Relaxed structures: HfZr

In HfZr, one Hf atom in 18 was replaced by Sc, Mo or Ta. All runs used one cell of 36 atoms, in which the atoms and the lattice relaxed.

Sc substituting for Hf in HfZr (P-6m2), 1 in 18, relaxed in PBEsol (VASP):
{"group": "P-6m2", "cell": {"a": 9.522, "c": 10.107}, "sites": [["Hf", "1b", 0, 0, 0.5], ["Hf", "1c", "1/3", "2/3", 0], ["Hf", "1d", "1/3", "2/3", 0.5], ["Hf", "1e", "2/3", "1/3", 0], ["Hf", "1f", "2/3", "1/3", 0.5], ["Hf", "6l", 0.0002, 0.3346, 0], ["Hf", "6m", 0.3332, 0.0003, 0.5], ["Sc", "1a", 0, 0, 0], ["Zr", "6n", 0.2219, 0.4438, 0.2503], ["Zr", "6n", 0.224, 0.112, 0.2504], ["Zr", "6n", 0.5553, 0.1106, 0.2503]]}

Mo substituting for Hf in HfZr (P-6m2), 1 in 18, relaxed in PBEsol (VASP):
{"group": "P-6m2", "cell": {"a": 9.471, "c": 10.094}, "sites": [["Hf", "1b", 0, 0, 0.5], ["Hf", "1c", "1/3", "2/3", 0], ["Hf", "1d", "1/3", "2/3", 0.5], ["Hf", "1e", "2/3", "1/3", 0], ["Hf", "1f", "2/3", "1/3", 0.5], ["Hf", "6l", 0.0026, 0.3308, 0], ["Hf", "6m", 0.3342, 0.0011, 0.5], ["Mo", "1a", 0, 0, 0], ["Zr", "6n", 0.2168, 0.1084, 0.2472], ["Zr", "6n", 0.2229, 0.4457, 0.2505], ["Zr", "6n", 0.5562, 0.1125, 0.248]]}

Ta substituting for Hf in HfZr (P-6m2), 1 in 18, relaxed in PBEsol (VASP):
{"group": "P-6m2", "cell": {"a": 9.492, "c": 10.098}, "sites": [["Hf", "1b", 0, 0, 0.5], ["Hf", "1c", "1/3", "2/3", 0], ["Hf", "1d", "1/3", "2/3", 0.5], ["Hf", "1e", "2/3", "1/3", 0], ["Hf", "1f", "2/3", "1/3", 0.5], ["Hf", "6l", 0.0011, 0.331, 0], ["Hf", "6m", 0.3338, 0.0003, 0.5], ["Ta", "1a", 0, 0, 0], ["Zr", "6n", 0.2184, 0.1092, 0.2484], ["Zr", "6n", 0.2228, 0.4456, 0.2503], ["Zr", "6n", 0.556, 0.1121, 0.2489]]}
